Relaxed structures: Si2CN4

In Si2CN4, one C atom in 4 was replaced by Ga, Ge or Sn. All runs used one cell of 28 atoms, in which the atoms and the lattice relaxed.

Ge substituting for C in Si2CN4 (Aea2), 1 in 4, relaxed in HSE06:
28
Lattice="-5.4638 -0.4681 -4.8636 5.4583 0.5016 -4.8581 -0.6149 -6.902 -2.4067" pbc="T T T"
Si -0.93 -2.902 -9.686
Ge 0.021 -0.002 -9.651
C 2.168 -6.605 -9.412
N -0.986 -1.257 -9.337
N 0.409 -3.712 -8.941
N -2.374 -3.444 -8.914
Si 0.239 -4.097 -7.27
Si -2.557 -2.981 -7.268
Si 2.892 -2.486 -7.263
C -0.642 -6.853 -7.074
C -2.789 -0.243 -7.13
N -5.001 -6.158 -7.014
N -0.091 -5.775 -7.046
N -3.137 -1.394 -7.028
N 2.436 -0.854 -6.996
N -3.707 -3.961 -6.472
N 1.727 -3.555 -6.54
N -1.018 -3.176 -6.508
N 4.414 -2.787 -6.508
Si 1.906 -3.904 -4.856
Si -3.493 -4.357 -4.822
Si -0.879 -2.715 -4.847
N 2.387 -5.526 -4.719
N -0.579 -1.028 -4.662
N -2.92 -5.952 -4.499
N 0.397 -3.597 -4.081
N -2.371 -3.239 -4.097
Si 0.321 -4.033 -2.407

Ge substituting for C in Si2CN4 (Aea2), 1 in 4, relaxed in PBEsol:
28
Lattice="-5.4632 -0.4984 -4.8665 5.4595 0.5242 -4.8622 -0.647 -6.9138 -2.4138" pbc="T T T"
Si -0.941 -2.904 -9.705
C 2.15 -6.607 -9.4
N -1.003 -1.253 -9.337
N 0.395 -3.731 -8.959
N -2.39 -3.452 -8.932
Si 0.223 -4.107 -7.281
Si -2.582 -2.998 -7.279
Si 2.874 -2.477 -7.274
C -0.675 -6.863 -7.074
C -2.802 -0.265 -7.121
N -5.007 -6.221 -7.012
N -0.107 -5.784 -7.039
N -3.191 -1.416 -7.023
N 2.424 -0.846 -6.97
N 1.718 -3.566 -6.557
N -3.714 -4.013 -6.488
N -1.033 -3.17 -6.524
N 4.405 -2.771 -6.526
Si 1.897 -3.905 -4.867
Si -0.897 -2.713 -4.856
Ge -5.445 -0.532 -4.886
Si -3.499 -4.387 -4.827
N 2.376 -5.531 -4.696
N -0.599 -1.027 -4.656
N -2.904 -5.977 -4.474
N 0.378 -3.611 -4.096
N -2.395 -3.239 -4.112
Si 0.307 -4.059 -2.42

Ge substituting for C in Si2CN4 (Aea2), 1 in 4, relaxed in r2SCAN:
28
Lattice="-5.4482 -0.5023 -4.858 5.4436 0.5275 -4.8527 -0.6525 -6.8866 -2.4098" pbc="T T T"
Si -0.946 -2.899 -9.685
C 2.126 -6.581 -9.397
N -0.989 -1.254 -9.321
N 0.387 -3.72 -8.94
N -2.392 -3.437 -8.916
Si 0.219 -4.094 -7.267
Si -2.577 -2.987 -7.268
Si 2.859 -2.464 -7.26
C -0.682 -6.84 -7.06
C -2.783 -0.262 -7.112
N -5.004 -6.191 -6.992
N -0.11 -5.769 -7.023
N -3.179 -1.404 -7.023
N 2.394 -0.838 -6.966
N -3.71 -3.989 -6.476
N 1.709 -3.553 -6.542
N -1.034 -3.162 -6.511
N 4.386 -2.75 -6.512
Si 1.888 -3.889 -4.856
Si -3.498 -4.372 -4.823
Si -0.901 -2.708 -4.847
Ge -5.416 -0.539 -4.843
N 2.386 -5.506 -4.686
N -0.604 -1.023 -4.646
N -2.906 -5.963 -4.491
N 0.372 -3.601 -4.087
N -2.394 -3.235 -4.102
Si 0.302 -4.033 -2.413

Sn substituting for C in Si2CN4 (Aea2), 1 in 4, relaxed in HSE06:
28
Lattice="-5.4669 -0.5118 -4.8942 5.4101 0.5775 -4.8412 -0.7035 -6.878 -2.3931" pbc="T T T"
Si -1.038 -2.907 -9.697
C -3.509 -7.064 -9.572
C 2.076 -6.513 -9.388
N -0.966 -1.26 -9.445
N 0.267 -3.763 -8.919
N -2.517 -3.374 -8.9
Si 0.103 -4.064 -7.243
Si -2.685 -2.93 -7.249
Si 2.773 -2.433 -7.227
N -4.746 -6.155 -7.059
C -0.803 -6.806 -7.012
N -0.236 -5.737 -6.95
N -3.283 -1.307 -6.945
N 2.406 -0.778 -6.947
N 1.571 -3.464 -6.516
N -1.15 -3.12 -6.495
N 4.256 -2.853 -6.47
N -3.862 -3.833 -6.426
Sn -4.918 -0.829 -5.205
N 2.321 -5.436 -4.776
Si -3.586 -4.376 -4.822
Si 1.786 -3.791 -4.842
Si -0.993 -2.683 -4.825
N -0.666 -0.999 -4.635
N -2.929 -5.943 -4.542
N 0.277 -3.574 -4.061
N -2.5 -3.203 -4.094
Si 0.268 -4.073 -2.382

Sn substituting for C in Si2CN4 (Aea2), 1 in 4, relaxed in PBEsol:
28
Lattice="-5.4726 -0.5372 -4.9002 5.4185 0.5852 -4.8479 -0.7232 -6.8965 -2.4085" pbc="T T T"
Si -1.05 -2.928 -9.724
C -3.521 -7.103 -9.609
N -0.99 -1.271 -9.454
C 2.075 -6.529 -9.404
N 0.253 -3.795 -8.945
N -2.537 -3.393 -8.929
Si 0.09 -4.089 -7.261
Si -2.704 -2.954 -7.273
Si 2.76 -2.436 -7.247
C -0.82 -6.835 -7.024
N -4.722 -6.207 -7.048
N -0.24 -5.763 -6.956
N -3.296 -1.327 -6.978
N 2.406 -0.779 -6.943
N 1.559 -3.477 -6.54
N -1.166 -3.137 -6.516
N 4.249 -2.866 -6.492
N -3.885 -3.861 -6.447
Sn -4.914 -0.859 -5.187
Si 1.779 -3.806 -4.86
N 2.337 -5.443 -4.779
Si -3.6 -4.4 -4.837
Si -1.009 -2.696 -4.841
N -0.675 -1.014 -4.638
N -2.922 -5.963 -4.547
N 0.257 -3.61 -4.081
N -2.528 -3.204 -4.114
Si 0.257 -4.101 -2.395

Sn substituting for C in Si2CN4 (Aea2), 1 in 4, relaxed in r2SCAN:
28
Lattice="-5.4537 -0.5503 -4.8876 5.4073 0.5969 -4.8437 -0.7375 -6.8725 -2.4046" pbc="T T T"
Si -1.049 -2.922 -9.698
C -3.528 -7.098 -9.591
C 2.046 -6.505 -9.392
N 0.263 -3.771 -8.926
N -2.519 -3.409 -8.905
Si -2.69 -2.957 -7.257
Si 0.099 -4.071 -7.247
Si 2.755 -2.419 -7.235
C -0.827 -6.808 -7.015
N -4.765 -6.199 -7.041
N -3.299 -1.337 -6.982
N -0.243 -5.743 -6.948
N 2.376 -0.767 -6.939
N 1.568 -3.469 -6.525
N -1.154 -3.122 -6.501
N 4.247 -2.815 -6.482
N -3.853 -3.877 -6.433
Sn -4.99 -0.823 -5.218
N 2.328 -5.436 -4.769
Si -3.583 -4.394 -4.821
Si 1.78 -3.8 -4.85
Si -1.002 -2.686 -4.83
N -0.673 -1.002 -4.626
N -2.918 -5.964 -4.533
N 4.448 -0.723 -4.535
N 0.266 -3.585 -4.071
N -2.508 -3.211 -4.098
Si 0.256 -4.068 -2.39
